Relaxed structures: Ba3Hf2SnO9

The amount of N in Ba3Hf2SnO9 was varied, by putting it in place of one O atom (site 2 of 4) in cells of 30 and 15 atoms. In each cell the atoms and the lattice relaxed.

Ba3Hf2SnO9 (P4/mmm), relaxed in SCAN (VASP):
{"group": "P4/mmm", "cell": {"a": 4.151, "c": 12.395}, "sites": [["Ba", "1a", 0, 0, 0], ["Ba", "2g", 0, 0, 0.3349], ["Hf", "2h", 0.5, 0.5, 0.1668], ["O", "1c", 0.5, 0.5, 0], ["O", "2e", 0, 0.5, 0.5], ["O", "2h", 0.5, 0.5, 0.334], ["O", "4i", 0, 0.5, 0.1665], ["Sn", "1d", 0.5, 0.5, 0.5]]}

Ba3Hf2SnO9 (P4/mmm), relaxed in PBE (CP2K):
{"group": "P4/mmm", "cell": {"a": 4.207, "c": 12.564}, "sites": [["Ba", "1a", 0, 0, 0], ["Ba", "2g", 0, 0, 0.3338], ["Hf", "2h", 0.5, 0.5, 0.1661], ["O", "1c", 0.5, 0.5, 0], ["O", "2e", 0, 0.5, 0.5], ["O", "2h", 0.5, 0.5, 0.3321], ["O", "4i", 0, 0.5, 0.1658], ["Sn", "1d", 0.5, 0.5, 0.5]]}

N substituting for O (site 2 of 4) in Ba3Hf2SnO9 (P4/mmm), 5.56% N, spin-polarized, relaxed in PBEsol (VASP):
30
Lattice="0 4.149 4.149 0 4.149 -4.149 -12.4371 0 4.149" pbc="T T T"
O -2.093 4.13 -2.074
O -0.019 6.207 -2.074
O -2.093 2.058 -0.002
Ba -8.336 4.132 0
Ba -4.144 4.132 0
O -6.219 6.207 0
O -2.093 6.207 0.002
Sn -10.404 2.058 2.074
N -8.331 2.058 2.074
Hf -6.194 2.058 2.074
O -4.136 2.058 2.074
Hf -2.07 2.058 2.074
O -10.409 4.145 2.074
O -6.219 4.133 2.074
O -2.093 4.134 2.074
Sn -10.389 6.207 2.074
O -8.31 6.207 2.074
Hf -6.237 6.207 2.074
O -4.162 6.207 2.074
Hf -2.087 6.207 2.074
O -0.014 6.207 2.074
O -6.219 8.281 2.074
Ba -12.43 4.132 4.149
Ba -8.336 4.132 4.149
Ba -4.144 4.132 4.149
O -10.409 6.207 4.136
O -6.219 6.207 4.149
Ba -12.43 8.281 4.149
O -10.409 2.058 4.162
O -10.409 4.119 6.223

N substituting for O (site 2 of 4) in Ba3Hf2SnO9 (P4/mmm), 11.1% N, spin-polarized, relaxed in PBEsol (VASP):
15
Lattice="0 0 -4.1525 0 -4.1525 0 -12.4905 0 0" pbc="T T T"
Sn -10.455 -2.093 -2.076
N -8.361 -2.093 -2.076
Hf -6.225 -2.093 -2.076
O -4.154 -2.093 -2.076
Hf -2.083 -2.093 -2.076
O -0.024 -2.093 -2.076
O -10.478 -0.017 -2.076
O -6.231 -0.017 -2.076
O -2.101 -0.017 -2.076
O -10.478 -2.093 0
O -6.231 -2.093 0
O -2.101 -2.093 0
Ba -12.484 -0.017 0
Ba -8.378 -0.017 0
Ba -4.146 -0.017 0

N substituting for O (site 2 of 4) in Ba3Hf2SnO9 (P4/mmm), 11.1% N, spin-polarized, relaxed in SCAN (VASP):
15
Lattice="0 0 -4.1553 0 -4.1553 0 -12.5351 0 0" pbc="T T T"
Sn -10.5 -2.094 -2.078
N -8.387 -2.094 -2.078
Hf -6.237 -2.094 -2.078
O -4.167 -2.094 -2.078
Hf -2.089 -2.094 -2.078
O -0.027 -2.094 -2.078
O -10.515 -0.017 -2.078
O -6.254 -0.017 -2.078
O -2.107 -0.017 -2.078
O -10.515 -2.094 0
O -6.254 -2.094 0
O -2.107 -2.094 0
Ba -8.407 -0.017 0
Ba -4.162 -0.017 0
Ba -0.002 -0.017 0

N substituting for O (site 2 of 4) in Ba3Hf2SnO9 (P4/mmm), 11.1% N, spin-polarized, relaxed in PBE (CP2K):
15
Lattice="0 0 -4.2148 0 -4.2148 0 -12.6811 0 0" pbc="T T T"
Sn -10.609 -2.124 -2.107
N -8.469 -2.124 -2.107
Hf -6.301 -2.124 -2.107
O -4.222 -2.124 -2.107
Hf -2.122 -2.124 -2.107
O -0.052 -2.124 -2.107
O -10.637 -0.017 -2.107
O -6.319 -0.017 -2.107
O -2.146 -0.017 -2.107
O -10.637 -2.124 0
O -6.319 -2.124 0
O -2.146 -2.124 0
Ba -8.491 -0.017 0
Ba -4.205 -0.017 0
Ba -0.006 -0.017 0
